Relaxed structures: MoReSe4

In MoReSe4, every Se atom was replaced by S or Te. Each began in the structure of MoReSe4, and the atoms and the lattice relaxed within its symmetry.

MoReSe4 (P-6m2), unstable to distortion according to a learned potential, relaxed in rev-vdW-DF2 (VASP):
{"group": "P-6m2", "cell": {"a": 3.297, "c": 12.882}, "sites": [["Mo", "1a", 0, 0, 0], ["Re", "1d", "1/3", "2/3", 0.5], ["Se", "2g", 0, 0, 0.3701], ["Se", "2h", "1/3", "2/3", 0.1306]]}

MoReS4 (P-6m2), spin-polarized, unstable to distortion according to a learned potential, relaxed in rev-vdW-DF2 (VASP):
{"group": "P-6m2", "cell": {"a": 3.175, "c": 12.143}, "sites": [["Mo", "1a", 0, 0, 0], ["Re", "1d", "1/3", "2/3", 0.5], ["S", "2g", 0, 0, 0.372], ["S", "2h", "1/3", "2/3", 0.1293]]}

MoReTe4 (P-6m2), spin-polarized, unstable to distortion according to a learned potential, relaxed in rev-vdW-DF2 (VASP):
{"group": "P-6m2", "cell": {"a": 3.588, "c": 13.72}, "sites": [["Mo", "1a", 0, 0, 0], ["Re", "1d", "1/3", "2/3", 0.5], ["Te", "2g", 0, 0, 0.3743], ["Te", "2h", "1/3", "2/3", 0.1309]]}

MoReS4 (P-6m2), held on the lattice of MoReSe4, relaxed in rev-vdW-DF2 (VASP):
{"group": "P-6m2", "cell": {"a": 3.298, "c": 12.873}, "sites": [["Mo", "1a", 0, 0, 0], ["Re", "1d", "1/3", "2/3", 0.5], ["S", "2g", 0, 0, 0.3863], ["S", "2h", "1/3", "2/3", 0.1187]]}
